Relaxed structures: GeSc2SeTe3

Films of GeSc2SeTe3 were cut with (010) or (100) faces. Each has the bulk's composition, and bare surfaces. Indices refer to the conventional cell of the ordered crystal (Imm2). The in-plane lattice was held at the bulk's, and all atoms relaxed.

GeSc2SeTe3 (Imm2), relaxed in LDA (CP2K):
{"group": "Imm2", "cell": {"a": 5.668, "b": 5.759, "c": 11.193}, "sites": [["Ge", "2a", 0, 0, 0.0291], ["Sc", "2a", 0, 0, 0.4907], ["Sc", "2b", 0, 0.5, 0.7448], ["Se", "2a", 0, 0, 0.2544], ["Te", "2a", 0, 0, 0.7426], ["Te", "2b", 0, 0.5, 0.4884], ["Te", "2b", 0, 0.5, 0]]}

The (010) surface of GeSc2SeTe3 (Imm2), 8.7 Å film, relaxed in PBEsol (VASP):
21
Lattice="11.2399 0 0 0 5.7138 0 0 0 18.8021" pbc="T T F"
Se 2.723 2.857 6.269
Te 5.538 0 6.429
Te 11.173 0 6.353
Sc 0.196 2.857 6.61
Te 8.592 2.857 6.551
Sc 2.746 0 6.669
Ge 5.92 2.857 6.667
Te 2.722 0 9.401
Sc 5.668 0 9.401
Se 8.264 0 9.401
Ge 10.873 0 9.401
Te 0.085 2.857 9.401
Te 5.445 2.857 9.401
Sc 8.374 2.857 9.401
Sc 2.746 0 12.133
Ge 5.92 2.857 12.135
Sc 0.196 2.857 12.192
Te 8.592 2.857 12.251
Te 5.538 0 12.373
Te 11.173 0 12.45
Se 2.723 2.857 12.533

The (010) surface of GeSc2SeTe3 (Imm2), 8.7 Å film, relaxed in LDA (CP2K):
21
Lattice="11.1911 0 0 0 5.6677 0 0 0 18.8021" pbc="T T F"
Se 2.705 2.834 6.332
Te 5.499 0 6.447
Te 11.132 0 6.358
Sc 0.2 2.834 6.633
Te 8.567 2.834 6.579
Sc 2.728 0 6.696
Ge 5.921 2.834 6.683
Te 2.729 0 9.401
Sc 5.629 0 9.401
Se 8.215 0 9.401
Ge 10.768 0 9.401
Te 0.083 2.834 9.401
Te 5.441 2.834 9.401
Sc 8.341 2.834 9.401
Sc 2.728 0 12.106
Ge 5.921 2.834 12.119
Sc 0.2 2.834 12.169
Te 8.567 2.834 12.224
Te 5.499 0 12.355
Te 11.132 0 12.444
Se 2.705 2.834 12.47

The (100) surface of GeSc2SeTe3 (Imm2), 8.6 Å film, relaxed in LDA (CP2K):
21
Lattice="11.1911 0 0 0 5.7581 0 0 0 18.71" pbc="T T F"
Te 8.495 2.879 6.177
Te 0.076 0 6.355
Te 5.697 0 6.456
Sc 0.071 2.879 6.601
Se 2.635 2.879 6.732
Ge 5.097 2.879 6.663
Sc 8.467 0 6.814
Ge 0.17 0 9.355
Te 2.935 0 9.355
Sc 5.728 0 9.355
Se 8.402 0 9.355
Sc 2.804 2.879 9.355
Te 5.749 2.879 9.355
Te 11.06 2.879 9.355
Sc 8.467 0 11.896
Se 2.635 2.879 11.978
Ge 5.097 2.879 12.047
Sc 0.071 2.879 12.109
Te 5.697 0 12.254
Te 0.076 0 12.355
Te 8.495 2.879 12.533
